Monoclinic TaWS5 from first principles

TaWS5 was derived from TaWO5 (C2/c) by replacing O by S.

Structure relaxed by r2SCAN in the program VASP. Relaxed separately: PBEsol (VASP), the machine-learned potential PET-OMAD-S and GAM (VASP).

Computing times, on virtual CPUs of a shared AMD EPYC server
Method | k-points | One run
r2SCAN (VASP) | 5×5×4 | 3.1 min on 8 CPUs
PBEsol (VASP) | 5×5×4 | 2.7 min on 4 CPUs
GAM (VASP) | 5×5×4 | 3.1 min on 4 CPUs
PET-OMAD-S | n/a | under 1 s on 1 CPU
One run is the wall time to compute the 14-atom cell from scratch, at fixed geometry with those k-points, plus any analysis of its bands, orbitals and charges, which differs between methods.

A machine-learned potential finds that this structure, once disturbed, distorts and gains at least 98 meV per atom. The formation energy's elemental references include the S8 molecule. GAM is a nonseparable gradient functional of the Minnesota family, made for molecules, including those with transition metals. The density of states is a broadened average over interpolated bands, and can be 20% or more from the value at the Fermi level itself.

Method | Formation energy (eV/atom) | Volume per atom (Å³) | Density of states within 0.4 eV of E_F (states/eV per atom)
r2SCAN | −0.477 | 21.46 | 0.49
PBEsol | −0.416 | 21.02 | 0.54
PET-OMAD-S | n/a | 21.11 | n/a
GAM | 0.070 | 21.75 | 0.51

It has no band gap in r2SCAN, and the states at the Fermi level are mainly W d and S p. The hybrid HSE06 in the program VASP has no result, as it failed a test of convergence.

At 0 K, PET-OMAD-S finds a vibration that is very soft or unstable.

The crystal is monoclinic (C2/c). Its primitive cell in extended XYZ format, in Å:
14
Lattice="5.0712 -3.7037 0.0853 5.0712 3.7037 0.0853 -3.5746 0 7.9391" pbc="T T T"
S 4.178 -2.907 2.07
S 2.39 2.907 6.04
S 1.872 -1.381 7.811
S 4.695 1.381 0.299
S 2.908 -1.381 4.268
S 3.66 1.381 3.842
S 0.287 0.343 5.08
S 6.281 -0.343 3.03
S 4.494 0.343 7
S 2.074 -0.343 1.11
Ta 4.178 -0.418 2.07
Ta 2.39 0.418 6.04
W 0 0 0
W -1.787 0 3.97